Relaxed structures: TaIr2

In TaIr2, one Ta atom in 8 was replaced by Ti or Nb. All runs used one cell of 24 atoms, in which the atoms and the lattice relaxed.

TaIr2 (Pnma), relaxed in r2SCAN:
{"group": "Pnma", "cell": {"a": 5.557, "b": 3.949, "c": 8.361}, "sites": [["Ir", "4c", 0.1121, 0.25, 0.7576], ["Ir", "4c", 0.135, 0.25, 0.4206], ["Ta", "4c", 0.1519, 0.25, 0.0967]]}

TaIr2 (Pnma), relaxed in PBEsol:
{"group": "Pnma", "cell": {"a": 5.535, "b": 3.925, "c": 8.336}, "sites": [["Ir", "4c", 0.1144, 0.25, 0.7559], ["Ir", "4c", 0.1344, 0.25, 0.4206], ["Ta", "4c", 0.1497, 0.25, 0.0961]]}

TaIr2 (Pnma), relaxed in HSE06:
{"group": "Pnma", "cell": {"a": 5.541, "b": 3.941, "c": 8.331}, "sites": [["Ir", "4c", 0.1115, 0.25, 0.758], ["Ir", "4c", 0.1339, 0.25, 0.4194], ["Ta", "4c", 0.1533, 0.25, 0.0974]]}

Ti substituting for Ta in TaIr2 (Pnma), 1 in 8, relaxed in r2SCAN:
24
Lattice="-5.5402 3.9426 -0.0025 5.5402 3.9426 0.0025 -0.0038 -3.9426 -8.3481" pbc="T T T"
Ir -3.525 -0.986 -7.686
Ir 2.015 -0.986 -7.683
Ta -0.842 -0.987 -7.542
Ta -0.842 2.958 -7.542
Ir -4.927 0.986 -6.315
Ir 0.613 0.986 -6.312
Ir -2.149 0.986 -6.197
Ir 3.383 0.986 -6.207
Ta -3.599 2.942 -4.969
Ta 1.941 2.972 -4.966
Ir -0.752 -0.976 -4.837
Ir -0.752 2.947 -4.837
Ir 0.728 0.986 -3.515
Ir 0.746 4.928 -3.513
Ti -1.923 0.986 -3.35
Ta 3.608 0.986 -3.367
Ir -3.385 2.954 -2.155
Ir 2.155 2.96 -2.153
Ir -0.621 2.953 -2.031
Ir 4.919 2.961 -2.029
Ta 0.839 0.986 -0.821
Ta 0.831 4.928 -0.82
Ir -2.024 4.928 -0.662
Ir 3.516 4.928 -0.67

Ti substituting for Ta in TaIr2 (Pnma), 1 in 8, relaxed in PBEsol:
24
Lattice="-5.5185 3.9173 -0.0021 5.5185 3.9173 0.0021 -0.0032 -3.9173 -8.3247" pbc="T T T"
Ir -3.508 -0.98 -7.664
Ir 2.011 -0.979 -7.662
Ta -0.825 -0.981 -7.526
Ta -0.825 2.939 -7.526
Ir -4.894 0.979 -6.283
Ir 0.626 0.979 -6.279
Ir -2.125 0.979 -6.194
Ir 3.384 0.979 -6.203
Ta -3.571 2.923 -4.949
Ta 1.947 2.953 -4.947
Ir -0.746 -0.969 -4.822
Ir -0.746 2.927 -4.822
Ir 0.72 0.979 -3.505
Ir 0.741 4.897 -3.502
Ta 3.582 0.979 -3.363
Ti -1.927 0.979 -3.344
Ir -3.385 2.934 -2.135
Ir 2.133 2.942 -2.133
Ir -0.634 2.932 -2.042
Ir 4.885 2.944 -2.04
Ta 0.823 0.979 -0.813
Ta 0.815 4.897 -0.812
Ir -2.019 4.897 -0.661
Ir 3.499 4.897 -0.669

Ti substituting for Ta in TaIr2 (Pnma), 1 in 8, relaxed in HSE06:
24
Lattice="-5.5194 3.9384 -0.0023 5.5194 3.9384 0.0023 -0.0035 -3.9384 -8.3166" pbc="T T T"
Ir -3.508 -0.985 -7.648
Ir 2.012 -0.984 -7.646
Ta -0.846 -0.986 -7.506
Ta -0.846 2.955 -7.506
Ir -4.911 0.985 -6.295
Ir 0.609 0.985 -6.291
Ir -2.145 0.985 -6.169
Ir 3.368 0.985 -6.181
Ta -3.593 2.938 -4.955
Ta 1.926 2.97 -4.953
Ir -0.746 -0.974 -4.826
Ir -0.746 2.943 -4.826
Ir 0.72 0.985 -3.494
Ir 0.741 4.923 -3.492
Ti -1.91 0.985 -3.331
Ta -1.917 4.923 -3.35
Ir -3.369 2.951 -2.151
Ir 2.15 2.957 -2.148
Ir -0.614 2.951 -2.019
Ir 4.905 2.957 -2.016
Ta 0.842 0.985 -0.826
Ta 0.835 4.923 -0.824
Ir -2.019 4.923 -0.666
Ir 3.5 4.923 -0.68

Nb substituting for Ta in TaIr2 (Pnma), 1 in 8, relaxed in r2SCAN:
24
Lattice="-5.5582 3.9474 0.0014 5.5582 3.9474 -0.0014 0.0021 -3.9474 -8.3627" pbc="T T T"
Ir -3.527 -0.987 -7.697
Ir 2.031 -0.986 -7.698
Ta -0.841 -0.986 -7.553
Ta -0.841 2.96 -7.553
Ir -4.932 0.987 -6.333
Ir 0.625 0.987 -6.337
Ir -2.152 0.987 -6.214
Ir 3.404 0.987 -6.209
Ta -3.622 2.959 -4.988
Ta 1.936 2.962 -4.99
Ir -0.747 -0.987 -4.847
Ir -0.747 2.961 -4.847
Ir 0.751 0.987 -3.518
Ir 0.747 4.934 -3.516
Nb -1.933 0.987 -3.373
Ta 3.624 0.987 -3.373
Ir 2.154 2.959 -2.151
Ir -3.404 2.962 -2.15
Ir -0.626 2.958 -2.028
Ir 4.933 2.963 -2.029
Ta 0.843 0.987 -0.811
Ta 0.846 4.934 -0.81
Ir -2.028 4.934 -0.661
Ir 3.53 4.934 -0.665

Nb substituting for Ta in TaIr2 (Pnma), 1 in 8, relaxed in PBEsol:
24
Lattice="-5.5352 3.9236 0.0011 5.5352 3.9236 -0.0011 0.0017 -3.9236 -8.3368" pbc="T T T"
Ir -3.51 -0.981 -7.674
Ir 2.025 -0.98 -7.675
Ta -0.825 -0.98 -7.535
Ta -0.825 2.942 -7.535
Ir -4.898 0.981 -6.299
Ir 0.636 0.981 -6.302
Ir -2.13 0.981 -6.208
Ir 3.403 0.981 -6.204
Ta -3.594 2.941 -4.967
Ta 1.942 2.944 -4.968
Ir -0.741 -0.981 -4.83
Ir -0.741 2.942 -4.83
Ir 0.743 0.981 -3.507
Ir 0.741 4.905 -3.505
Nb -1.938 0.981 -3.368
Ta 3.596 0.981 -3.368
Ir -3.403 2.943 -2.13
Ir 2.132 2.942 -2.131
Ir -0.637 2.939 -2.037
Ir 4.898 2.946 -2.038
Ta 0.827 0.981 -0.803
Ta 0.829 4.905 -0.803
Ir -2.022 4.905 -0.659
Ir 3.512 4.905 -0.664

Nb substituting for Ta in TaIr2 (Pnma), 1 in 8, relaxed in HSE06:
24
Lattice="-5.5409 3.9395 0.0009 5.5409 3.9395 -0.0009 0.0014 -3.9395 -8.3312" pbc="T T T"
Ir -3.51 -0.986 -7.659
Ir 2.031 -0.983 -7.659
Ta -0.847 -0.984 -7.519
Ta -0.847 2.954 -7.519
Ir -4.92 0.985 -6.314
Ir 0.621 0.985 -6.316
Ir -2.148 0.985 -6.186
Ir 3.39 0.985 -6.181
Ta -3.618 2.952 -4.975
Ta 1.923 2.958 -4.976
Ir -0.74 -0.983 -4.836
Ir -0.74 2.953 -4.836
Ir 0.738 0.985 -3.493
Ir 0.74 4.924 -3.494
Nb -1.918 0.985 -3.353
Ta -1.92 4.924 -3.354
Ir -3.39 2.954 -2.147
Ir 2.151 2.955 -2.148
Ir -0.622 2.949 -2.018
Ir 4.919 2.96 -2.019
Ta 0.849 0.985 -0.813
Ta 0.85 4.924 -0.814
Ir -2.027 4.924 -0.669
Ir 3.511 4.924 -0.675
